Relaxed structures: MnSe

One point defect at a time was put into strained MnSe: Se-on-Mn antisite; Se interstitial; N interstitial. The perfect cell has 36 atoms. Its lattice was held, and the atoms relaxed.

A neutral Se-on-Mn antisite in MnSe (C2/m), under +2% of biaxial strain in the (11-20) plane, 36-atom cell, spin-polarized, relaxed in PBEsol:
{"group": "C2/m", "cell": {"a": 12.626, "b": 11.084, "c": 10.802, "beta": 115.06}, "sites": [["Mn", "2c", 0, 0, 0.5], ["Mn", "4g", 0, 0.3301, 0], ["Mn", "4h", 0, 0.3326, 0.5], ["Mn", "4i", 0.1666, 0.5, 0.8327], ["Mn", "4i", 0.1683, 0.5, 0.3321], ["Mn", "8j", 0.159, 0.1613, 0.8375], ["Mn", "8j", 0.1695, 0.1688, 0.3359], ["Se", "2a", 0, 0, 0], ["Se", "4i", 0.0061, 0, 0.2598], ["Se", "4i", 0.1652, 0.5, 0.5802], ["Se", "4i", 0.169, 0.5, 0.0843], ["Se", "8j", 0.0009, 0.3333, 0.249], ["Se", "8j", 0.1647, 0.1658, 0.583], ["Se", "8j", 0.1808, 0.179, 0.0942]]}

A neutral Se interstitial in MnSe (C2/m), under +2% of biaxial strain in the (11-20) plane, 36-atom cell, spin-polarized, relaxed in PBEsol:
37
Lattice="-1.1043 -6.2157 -5.5418 -1.1043 -6.2157 5.5418 -8.8344 6.2157 0" pbc="T T T"
Mn -2.286 -3.098 -3.676
Se -9.087 1.543 -3.659
Mn -4.417 -6.142 -3.65
Se -6.686 -4.683 -3.523
Mn -6.643 -0.43 -3.518
Mn -5.622 -2.721 -2.025
Mn -1.145 -6.267 -1.868
Se -3.179 -4.692 -1.886
Mn -7.853 2.992 -1.891
Se -1.164 -1.575 -1.847
Se -5.525 -7.749 -1.727
Se -7.845 -1.616 -1.728
Se -2.267 -7.79 0
Mn -4.183 -6.192 0
Se -7.725 -5.201 0
Se -5.646 -4.164 0
Mn -9.181 -3.169 0
Mn -2.303 -3.119 0
Se -4.342 -1.34 0
Mn -0.028 -0.033 0
Mn -6.568 0.165 0
Se -8.866 1.467 0
Se -2.297 1.597 0
Mn -4.596 2.898 0
Se -6.82 4.405 0
Se -5.525 -7.749 1.727
Se -7.845 -1.616 1.728
Se -1.164 -1.575 1.847
Mn -1.145 -6.267 1.868
Se -3.179 -4.692 1.886
Mn -7.853 2.992 1.891
Mn -5.622 -2.721 2.025
Se -6.686 -4.683 3.523
Mn -6.643 -0.43 3.518
Mn -4.417 -6.142 3.65
Mn -2.286 -3.098 3.676
Se -9.087 1.543 3.659

A neutral N interstitial in MnSe (C2/m), under +2% of biaxial strain in the (11-20) plane, 36-atom cell, spin-polarized, relaxed in PBEsol:
37
Lattice="-1.1043 -6.2157 -5.5418 -1.1043 -6.2157 5.5418 -8.8344 6.2157 0" pbc="T T T"
Se -2.142 -7.804 -3.679
Mn -4.288 -6.196 -3.679
Se -6.485 -4.488 -3.679
Mn -8.666 -2.948 -3.679
Mn -6.651 -0.023 -3.679
Se -8.902 1.462 -3.679
Se -5.372 -7.741 -1.824
Se -3.267 -4.635 -1.834
Mn -5.438 -3.031 -1.777
Se -1.25 -1.54 -1.778
Mn -9.905 -0.015 -1.764
Mn -3.353 0.059 -1.824
Se -7.701 -1.513 -1.707
Mn -7.764 2.895 -1.713
Mn -8.868 -3.321 -0.104
Se -4.372 -10.85 0.017
Mn -6.542 -9.246 -0.04
Se -2.354 -7.756 -0.039
Mn -4.458 -6.157 0.007
Se -6.629 -4.624 0.028
Se -4.267 -1.526 0.007
Mn -2.094 -3.236 0.076
Se -8.762 1.485 0.119
Mn -6.438 -0.042 0.187
Mn -3.287 -9.268 1.863
Se -5.544 -7.72 1.863
Mn -1.419 -5.997 1.863
Se -3.464 -4.547 1.863
Mn -5.755 -2.682 1.863
Se -8.578 -1.726 1.863
N -6.843 -1.018 1.863
Mn -6.438 -0.042 3.538
Mn -2.094 -3.236 3.649
Se -8.762 1.485 3.606
Se -6.629 -4.624 3.697
Se -7.701 -1.513 5.432
Mn -9.905 -0.015 5.489
